Relaxed structures: MgLaAu2Zn2

Films of MgLaAu2Zn2 with (11-20) faces were cut to different thicknesses. Each has the bulk's composition, and bare surfaces. The in-plane lattice was held at the bulk's, and all atoms relaxed.

The (11-20) surface of MgLaAu2Zn2 (P-3m1), 4.5 Å film, relaxed in r2SCAN (VASP):
12
Lattice="7.0351 0 0 0 7.7734 0 0 0 15.2375" pbc="T T F"
Zn 2.307 1.16 6.305
Zn 4.728 6.614 6.305
Mg 3.518 3.887 6.458
Au 4.983 1.46 6.588
Au 2.052 6.313 6.588
La 0 3.887 6.899
La 0 0 8.338
Au 2.052 2.427 8.649
Au 4.983 5.347 8.649
Mg 3.518 0 8.78
Zn 4.728 2.727 8.932
Zn 2.307 5.046 8.932

The (11-20) surface of MgLaAu2Zn2 (P-3m1), 4.5 Å film, relaxed in PBEsol (VASP):
12
Lattice="6.8847 0 0 0 7.7508 0 0 0 15.2375" pbc="T T F"
Zn 2.234 1.144 6.3
Zn 4.651 6.607 6.3
Mg 3.442 3.875 6.47
Au 4.886 1.461 6.589
Au 1.999 6.29 6.589
La 0 3.875 6.912
La 0 0 8.325
Au 1.999 2.414 8.649
Au 4.886 5.337 8.649
Mg 3.442 0 8.768
Zn 4.651 2.731 8.938
Zn 2.234 5.02 8.938

The (11-20) surface of MgLaAu2Zn2 (P-3m1), 6.7 Å film, relaxed in r2SCAN (VASP):
18
Lattice="7.0351 0 0 0 7.7734 0 0 0 17.4749" pbc="T T F"
Zn 2.274 1.229 6.38
Mg 3.518 3.887 6.393
Zn 4.761 6.545 6.38
Au 4.917 1.384 6.584
La 0 3.887 6.638
Au 2.118 6.39 6.584
La 0 0 8.737
Mg 3.518 0 8.737
Au 1.866 2.504 8.737
Zn 4.736 2.732 8.737
Zn 2.299 5.042 8.737
Au 5.169 5.269 8.737
La 0 3.887 10.837
Au 4.917 1.384 10.891
Au 2.118 6.39 10.891
Zn 2.274 1.229 11.095
Mg 3.518 3.887 11.082
Zn 4.761 6.545 11.095

The (11-20) surface of MgLaAu2Zn2 (P-3m1), 6.7 Å film, relaxed in PBEsol (VASP):
18
Lattice="6.8847 0 0 0 7.7508 0 0 0 17.4749" pbc="T T F"
Zn 2.183 1.22 6.39
Mg 3.442 3.875 6.448
Zn 4.701 6.53 6.39
Au 4.827 1.373 6.571
La 0 3.875 6.645
Au 2.057 6.377 6.571
La 0 0 8.737
Mg 3.442 0 8.737
Au 1.841 2.51 8.737
Zn 4.722 2.688 8.737
Zn 2.163 5.062 8.737
Au 5.044 5.241 8.737
La 0 3.875 10.83
Au 4.827 1.373 10.904
Au 2.057 6.377 10.904
Mg 3.442 3.875 11.027
Zn 2.183 1.22 11.085
Zn 4.701 6.53 11.085

The (11-20) surface of MgLaAu2Zn2 (P-3m1), 8.9 Å film, relaxed in r2SCAN (VASP):
24
Lattice="7.0351 0 0 0 7.7734 0 0 0 19.7124" pbc="T T F"
Zn 2.305 1.214 6.391
Zn 4.73 6.559 6.391
Au 4.917 1.389 6.607
La 0 3.887 6.584
Mg 3.518 3.887 6.623
Au 2.118 6.385 6.607
La 0 0 8.588
Au 1.933 2.557 8.674
Au 5.102 5.216 8.674
Mg 3.518 0 8.816
Zn 4.984 2.639 8.823
Zn 2.051 5.134 8.823
Zn 2.051 1.247 10.89
Mg 3.518 3.887 10.897
Zn 4.984 6.526 10.89
Au 5.102 1.329 11.038
Au 1.933 6.444 11.038
La 0 3.887 11.124
La 0 0 13.129
Mg 3.518 0 13.09
Au 2.118 2.498 13.105
Au 4.917 5.275 13.105
Zn 4.73 2.672 13.322
Zn 2.305 5.101 13.322

The (11-20) surface of MgLaAu2Zn2 (P-3m1), 8.9 Å film, relaxed in PBEsol (VASP):
24
Lattice="6.8847 0 0 0 7.7508 0 0 0 19.7124" pbc="T T F"
Zn 2.21 1.211 6.4
Zn 4.674 6.54 6.4
Au 4.824 1.384 6.598
La 0 3.875 6.614
Mg 3.442 3.875 6.61
Au 2.061 6.367 6.598
La 0 0 8.59
Au 1.895 2.55 8.685
Au 4.99 5.201 8.685
Mg 3.442 0 8.809
Zn 4.9 2.629 8.814
Zn 1.985 5.122 8.814
Zn 1.985 1.247 10.898
Mg 3.442 3.875 10.903
Zn 4.9 6.504 10.898
Au 4.99 1.326 11.027
Au 1.895 6.425 11.027
La 0 3.875 11.122
La 0 0 13.098
Mg 3.442 0 13.103
Au 2.061 2.492 13.114
Au 4.824 5.259 13.114
Zn 4.674 2.664 13.313
Zn 2.21 5.087 13.313
